Relaxed structures: Hf3NiSi4

Biaxial strain was applied to Hf3NiSi4 in the (010) plane. Positive strain is tensile. Indices refer to the conventional cell of the ordered crystal (Pm). The atoms and the rest of the lattice relaxed, so that the only stress is the imposed one.

Hf3NiSi4 (Pm), +0.75% biaxial strain in the (010) plane, relaxed in PBEsol (VASP):
{"group": "Pm", "cell": {"a": 5.121, "b": 3.745, "c": 6.756, "beta": 100.81}, "sites": [["Hf", "1a", 0.6491, 0, 0.3251], ["Hf", "1a", 0.7726, 0, 0.8176], ["Hf", "1b", 0.1091, 0.5, 0.2042], ["Ni", "1b", 0.4652, 0.5, 0.578], ["Si", "1a", 0.2141, 0, 0.5195], ["Si", "1a", 0.2849, 0, 0.9552], ["Si", "1b", 0.5802, 0.5, 0.0296], ["Si", "1b", 0.9248, 0.5, 0.5708]]}

Hf3NiSi4 (Pm), +1.5% biaxial strain in the (010) plane, relaxed in PBEsol (VASP):
{"group": "Pm", "cell": {"a": 5.159, "b": 3.719, "c": 6.807, "beta": 100.81}, "sites": [["Hf", "1a", 0.6484, 0, 0.3262], ["Hf", "1a", 0.7738, 0, 0.8189], ["Hf", "1b", 0.108, 0.5, 0.204], ["Ni", "1b", 0.4664, 0.5, 0.5747], ["Si", "1a", 0.2131, 0, 0.5177], ["Si", "1a", 0.2854, 0, 0.9556], ["Si", "1b", 0.5809, 0.5, 0.0314], ["Si", "1b", 0.9241, 0.5, 0.5715]]}

Hf3NiSi4 (Pm), +2.25% biaxial strain in the (010) plane, relaxed in PBEsol (VASP):
{"group": "Pm", "cell": {"a": 5.198, "b": 3.691, "c": 6.857, "beta": 100.81}, "sites": [["Hf", "1a", 0.6478, 0, 0.3273], ["Hf", "1a", 0.7749, 0, 0.8204], ["Hf", "1b", 0.1068, 0.5, 0.2038], ["Ni", "1b", 0.468, 0.5, 0.5713], ["Si", "1a", 0.212, 0, 0.516], ["Si", "1a", 0.2858, 0, 0.9558], ["Si", "1b", 0.581, 0.5, 0.033], ["Si", "1b", 0.9237, 0.5, 0.5725]]}

Hf3NiSi4 (Pm), +2.25% biaxial strain in the (010) plane, other dimensions held, relaxed in PBEsol (VASP):
{"group": "Pm", "cell": {"a": 5.198, "b": 3.771, "c": 6.857, "beta": 100.81}, "sites": [["Hf", "1a", 0.6491, 0, 0.3266], ["Hf", "1a", 0.7726, 0, 0.8186], ["Hf", "1b", 0.1084, 0.5, 0.2051], ["Ni", "1b", 0.4659, 0.5, 0.5716], ["Si", "1a", 0.2144, 0, 0.5171], ["Si", "1a", 0.2858, 0, 0.9585], ["Si", "1b", 0.5815, 0.5, 0.0318], ["Si", "1b", 0.9222, 0.5, 0.5706]]}
